Relaxed structures: SrAuP

In SrAuP, one Sr atom in 8 was replaced by K or Y. All runs used one cell of 24 atoms, in which the atoms and the lattice relaxed.

SrAuP (P213), relaxed in r2SCAN (our DFT code):
{"group": "P2_13", "cell": {"a": 6.618}, "sites": [["Au", "4a", 0.0914, 0.5914, 0.9086], ["P", "4a", 0.198, 0.302, 0.698], ["Sr", "4a", 0.0755, 0.0755, 0.0755]]}

SrAuP (P213), relaxed in BEEF-vdW (VASP):
{"group": "P2_13", "cell": {"a": 6.717}, "sites": [["Au", "4a", 0.0878, 0.5878, 0.9122], ["P", "4a", 0.202, 0.298, 0.702], ["Sr", "4a", 0.068, 0.068, 0.068]]}

K substituting for Sr in SrAuP (P213), 1 in 8, relaxed in r2SCAN (our DFT code):
{"group": "R3", "cell": {"a": 9.383, "c": 22.762}, "sites": [["Au", "3a", 0, 0, 0.2059], ["Au", "3a", 0, 0, 0.7019], ["Au", "9b", 0.1042, 0.7054, 0.0989], ["Au", "9b", 0.1086, 0.7112, 0.598], ["K", "3a", 0, 0, 0.0481], ["P", "3a", 0, 0, 0.4015], ["P", "3a", 0, 0, 0.9], ["P", "9b", 0.036, 0.5712, 0.8661], ["P", "9b", 0.0414, 0.5796, 0.365], ["Sr", "3a", 0, 0, 0.5407], ["Sr", "9b", 0.0507, 0.449, 0.4858], ["Sr", "9b", 0.0519, 0.441, 0.9869]]}

K substituting for Sr in SrAuP (P213), 1 in 8, relaxed in PBEsol (our DFT code):
{"group": "R3", "cell": {"a": 9.281, "c": 22.522}, "sites": [["Au", "3a", 0, 0, 0.2064], ["Au", "3a", 0, 0, 0.7024], ["Au", "9b", 0.1043, 0.7054, 0.0989], ["Au", "9b", 0.108, 0.7116, 0.5977], ["K", "3a", 0, 0, 0.0483], ["P", "3a", 0, 0, 0.4016], ["P", "3a", 0, 0, 0.9003], ["P", "9b", 0.0365, 0.5717, 0.866], ["P", "9b", 0.0408, 0.5794, 0.365], ["Sr", "3a", 0, 0, 0.5414], ["Sr", "9b", 0.0518, 0.448, 0.4856], ["Sr", "9b", 0.0524, 0.4405, 0.9867]]}

K substituting for Sr in SrAuP (P213), 1 in 8, relaxed in BEEF-vdW (VASP):
{"group": "R3", "cell": {"a": 9.536, "c": 23.083}, "sites": [["Au", "3a", 0, 0, 0.2072], ["Au", "3a", 0, 0, 0.7033], ["Au", "9b", 0.1062, 0.7085, 0.0982], ["Au", "9b", 0.1121, 0.7152, 0.5978], ["K", "3a", 0, 0, 0.0469], ["P", "3a", 0, 0, 0.3994], ["P", "3a", 0, 0, 0.8975], ["P", "9b", 0.0337, 0.5667, 0.8666], ["P", "9b", 0.0405, 0.5759, 0.3655], ["Sr", "3a", 0, 0, 0.5372], ["Sr", "9b", 0.0463, 0.4537, 0.4869], ["Sr", "9b", 0.0468, 0.4455, 0.9878]]}

Y substituting for Sr in SrAuP (P213), 1 in 8, relaxed in r2SCAN (our DFT code):
{"group": "R3", "cell": {"a": 9.226, "c": 23.334}, "sites": [["Au", "3a", 0, 0, 0.2063], ["Au", "3a", 0, 0, 0.7061], ["Au", "9b", 0.0997, 0.7063, 0.6003], ["Au", "9b", 0.1075, 0.7179, 0.0998], ["P", "3a", 0, 0, 0.4014], ["P", "3a", 0, 0, 0.9025], ["P", "9b", 0.02, 0.5606, 0.3668], ["P", "9b", 0.0323, 0.5692, 0.8672], ["Sr", "3a", 0, 0, 0.5358], ["Sr", "9b", 0.0475, 0.4472, 0.487], ["Sr", "9b", 0.0525, 0.4518, 0.9872], ["Y", "3a", 0, 0, 0.0234]]}

Y substituting for Sr in SrAuP (P213), 1 in 8, relaxed in PBEsol (our DFT code):
{"group": "R3", "cell": {"a": 9.101, "c": 23.125}, "sites": [["Au", "3a", 0, 0, 0.2053], ["Au", "3a", 0, 0, 0.7042], ["Au", "9b", 0.1002, 0.7046, 0.601], ["Au", "9b", 0.1081, 0.7197, 0.0999], ["P", "3a", 0, 0, 0.4016], ["P", "3a", 0, 0, 0.9024], ["P", "9b", 0.022, 0.5628, 0.3668], ["P", "9b", 0.0323, 0.5705, 0.8671], ["Sr", "3a", 0, 0, 0.5373], ["Sr", "9b", 0.0499, 0.446, 0.4864], ["Sr", "9b", 0.0544, 0.4493, 0.9865], ["Y", "3a", 0, 0, 0.0261]]}

Y substituting for Sr in SrAuP (P213), 1 in 8, relaxed in BEEF-vdW (VASP):
{"group": "R3", "cell": {"a": 9.403, "c": 23.758}, "sites": [["Au", "3a", 0, 0, 0.21], ["Au", "3a", 0, 0, 0.7248], ["Au", "9b", 0.0989, 0.7125, 0.5972], ["Au", "9b", 0.118, 0.734, 0.098], ["P", "3a", 0, 0, 0.3985], ["P", "3a", 0, 0, 0.9019], ["P", "9b", 0.0057, 0.5531, 0.366], ["P", "9b", 0.0296, 0.5587, 0.8675], ["Sr", "3a", 0, 0, 0.5294], ["Sr", "9b", 0.0414, 0.4545, 0.9896], ["Sr", "9b", 0.0445, 0.4594, 0.4876], ["Y", "3a", 0, 0, 0.0174]]}
